Monoclinic CaMg2C3N6 from first principles

This crystal was derived from CaCN2 (R-3m) by replacing 66.7% of the Ca by Mg in an ordered pattern.

Method
We optimised the atoms and lattice with plane-wave PBEsol in VASP, keeping the symmetry. For comparison we relaxed it with the machine-learned potential PET-OMAD-S and LDA (GPAW).

Computing times, on virtual CPUs of a shared Intel Xeon server
Method | k-points | One run
PBEsol (VASP) | 6×5×5 | not given
LDA (GPAW) | 6×5×5 | 4.1 min on 6 CPUs
PET-OMAD-S | n/a | under 1 s on 1 CPU
One run is the wall time to compute the 12-atom cell from scratch, at fixed geometry with those k-points, plus any analysis of its bands, orbitals and charges, which differs between methods.

The formation energy's elemental references include diamond-cubic C. The thermal expansion is from quasi-harmonic theory to first order, for the perfect crystal. Against 85 measured crystals, PBEsol's mean coefficient was typically 8% off in insulators and 12% in metals, mostly too low, and one time in ten a quarter off or more. The phonons were computed in supercells, with k-meshes of their own. The learned potential's expansion is only a rough guide: typically 10% off PBEsol's, and at times a third or more.

Structure
The crystal is monoclinic, C2/m (No. 12), with a = 5.862 Å, b = 10.165 Å, c = 5.158 Å, β = 112.1°. Its sites are C 4h (0, 0.3203, 1/2), 2c (0, 0, 1/2); N 8j (0.400, 0.1798, 0.243), 4i (0.059, 0, 0.756); Mg 4g (0, 0.1659, 0); Ca 2b (0, 1/2, 0).

Properties
Property | Method and value
Band gap (eV) | PBEsol gives 3.73, LDA gives 3.63
Formation energy (eV/atom) | PBEsol gives −0.772, PET-OMAD-S gives −0.772, LDA gives −0.889
Volume per atom (Å³) | PBEsol gives 11.87, PET-OMAD-S gives 11.86, LDA gives 11.40
Mean linear thermal expansion coefficient at 300 K (10⁻⁶/K) | PBEsol gives 10.7, PET-OMAD-S gives 12.1

In PBEsol the gap is indirect; the valence edge is mainly N p; the conduction edge is mainly C p and N p.

Stability
At 0 K, PBEsol finds no imaginary vibration at the zone centre. Its PBEsol energy of mixing from CaCN2 and MgCN2 in the R-3m structure is +12 meV/atom.